Crystal record: Ba2Y2Ag2S2TeSe3 (Cm)

This crystal was modelled from BaYAgSSe2 (Cmcm) by replacing 25% of the Se by Te in an ordered pattern.

Our DFT code relaxed the cell in PBEsol, with our DFT code's soft PAW datasets, plane waves to 420 eV, Gaussian smearing of 0.02 eV. That geometry also served for the hybrid HSE06 (our DFT code). A copy was also relaxed with the machine-learned potential PET-OMAD-S and r2SCAN (our DFT code).

Computing times, on virtual CPUs of a shared AMD EPYC server
Method | k-points | One run
PBEsol (our DFT code) | 7×7×3 | 3.3 min on 1 CPU
r2SCAN (our DFT code) | 7×7×3 | 2.2 min on 1 CPU
TASK (VASP) | 7×7×3 | not given
HSE06 (our DFT code) | 4×4×2 | 95 s on 2 CPUs
RS-DDH (our DFT code) | 4×4×2 | 1.7 min on 2 CPUs
PET-OMAD-S | n/a | under 1 s on 1 CPU
One run is the wall time to compute the 12-atom cell from scratch, at fixed geometry with those k-points, plus any analysis of its bands, orbitals and charges, which differs between methods. One run of RS-DDH (our DFT code) leaves out the run for its permittivity.

Spin-orbit coupling is left out of the properties listed below, though the crystal holds Te. The formation energy's elemental references include the S8 molecule.

data_Ba2Y2Ag2S2TeSe3
_symmetry_space_group_name_H-M 'Cm'
_symmetry_Int_Tables_number 8
_cell_length_a 13.993
_cell_length_b 4.21
_cell_length_c 10.422
_cell_angle_alpha 90
_cell_angle_beta 90.14
_cell_angle_gamma 90
loop_
_atom_site_label
_atom_site_fract_x
_atom_site_fract_y
_atom_site_fract_z
S1 0.0734 0 0.7487
S2 0.9278 0 0.251
Te1 0.3519 0 0.9513
Se1 0.6414 0 0.0542
Se2 0.6375 0 0.4496
Se3 0.3631 0 0.5483
Y1 0.008 0 0.0023
Y2 0.9997 0 0.4991
Ag1 0.4739 0 0.7498
Ag2 0.5265 0 0.249
Ba1 0.7369 0 0.7367
Ba2 0.2601 0 0.2601

Property | PBEsol | HSE06 | PET-OMAD-S | r2SCAN
Band gap (eV) | 0.89 | 1.68 | n/a | 1.44
Formation energy (eV/atom) | −1.587 | n/a | −1.568 | −1.806
Volume per atom (Å³) | 25.58 | n/a | 25.67 | 26.95
Mean static permittivity | 16.7 | n/a | n/a | 15.9
Bulk modulus (GPa) | 52 | n/a | 49 | 49
Harmonic-mean electron mass (m_e) | 0.568 | n/a | n/a | 0.571

In PBEsol the gap is indirect.

At 0 K, PBEsol finds no imaginary vibration at the zone centre.